Relaxed structures: Zr4TiAl3

In Zr4TiAl3, every Zr atom was replaced by Hf or Ta. Each began in the structure of Zr4TiAl3, and the atoms and the lattice relaxed within its symmetry.

Zr4TiAl3 (Fmmm), spin-polarized, relaxed in optPBE-vdW (VASP) (doubtful):
{"group": "Fmmm", "cell": {"a": 6.25, "b": 8.092, "c": 12.486}, "sites": [["Al", "4b", 0, 0, 0.5], ["Al", "8i", 0, 0, 0.2449], ["Ti", "4a", 0, 0, 0], ["Zr", "16j", 0.25, 0.25, 0.1252]]}

Hf4TiAl3 (Fmmm), relaxed in PBEsol (VASP):
{"group": "Fmmm", "cell": {"a": 6.057, "b": 8.085, "c": 12.081}, "sites": [["Al", "4b", 0, 0, 0.5], ["Al", "8i", 0, 0, 0.2465], ["Hf", "16j", 0.25, 0.25, 0.1244], ["Ti", "4a", 0, 0, 0]]}

Hf4TiAl3 (Fmmm), relaxed in optPBE-vdW (VASP):
{"group": "Fmmm", "cell": {"a": 6.151, "b": 8.114, "c": 12.316}, "sites": [["Al", "4b", 0, 0, 0.5], ["Al", "8i", 0, 0, 0.2457], ["Hf", "16j", 0.25, 0.25, 0.1246], ["Ti", "4a", 0, 0, 0]]}

Ta4TiAl3 (Fmmm), relaxed in PBEsol (VASP):
{"group": "Fmmm", "cell": {"a": 5.688, "b": 8.147, "c": 11.47}, "sites": [["Al", "4b", 0, 0, 0.5], ["Al", "8i", 0, 0, 0.249], ["Ta", "16j", 0.25, 0.25, 0.1249], ["Ti", "4a", 0, 0, 0]]}

Ta4TiAl3 (Fmmm), relaxed in optPBE-vdW (VASP):
{"group": "Fmmm", "cell": {"a": 5.758, "b": 8.228, "c": 11.611}, "sites": [["Al", "4b", 0, 0, 0.5], ["Al", "8i", 0, 0, 0.2488], ["Ta", "16j", 0.25, 0.25, 0.1248], ["Ti", "4a", 0, 0, 0]]}

Ta4TiAl3 (Fmmm), held on the lattice of Zr4TiAl3, relaxed in r2SCAN (VASP):
{"group": "Fmmm", "cell": {"a": 6.301, "b": 7.842, "c": 12.727}, "sites": [["Al", "4b", 0, 0, 0.5], ["Al", "8i", 0, 0, 0.2437], ["Ta", "16j", 0.25, 0.25, 0.1253], ["Ti", "4a", 0, 0, 0]]}

Ta4TiAl3 (Fmmm), held on the lattice of Zr4TiAl3, relaxed in PBEsol (VASP):
{"group": "Fmmm", "cell": {"a": 6.155, "b": 8.057, "c": 12.256}, "sites": [["Al", "4b", 0, 0, 0.5], ["Al", "8i", 0, 0, 0.2464], ["Ta", "16j", 0.25, 0.25, 0.1238], ["Ti", "4a", 0, 0, 0]]}

Ta4TiAl3 (Fmmm), held on the lattice of Zr4TiAl3, relaxed in optPBE-vdW (VASP):
{"group": "Fmmm", "cell": {"a": 6.249, "b": 8.095, "c": 12.482}, "sites": [["Al", "4b", 0, 0, 0.5], ["Al", "8i", 0, 0, 0.2455], ["Ta", "16j", 0.25, 0.25, 0.1239], ["Ti", "4a", 0, 0, 0]]}
